Relaxed structures: In3P2As

In In3P2As, a fraction x of the As atoms was replaced by Sb. Every composition used one cell of 12 atoms with 2 of these sites, and the atoms and the lattice relaxed.

In6P4SbAs (Cm), relaxed in r2SCAN:
{"group": "Cm", "cell": {"a": 7.402, "b": 12.827, "c": 7.401, "beta": 109.47}, "sites": [["As", "2a", 0.3755, 0, 0.6238], ["In", "2a", 0.4797, 0, 0], ["In", "2a", 0.4986, 0.5, 0.5205], ["In", "4b", 0.0025, 0.3299, 0.4967], ["In", "4b", 0.0082, 0.1792, 0.9933], ["P", "4b", 0.3746, 0.3303, 0.6253], ["P", "4b", 0.3747, 0.1666, 0.1259], ["Sb", "2a", 0.3764, 0.5, 0.1234]]}
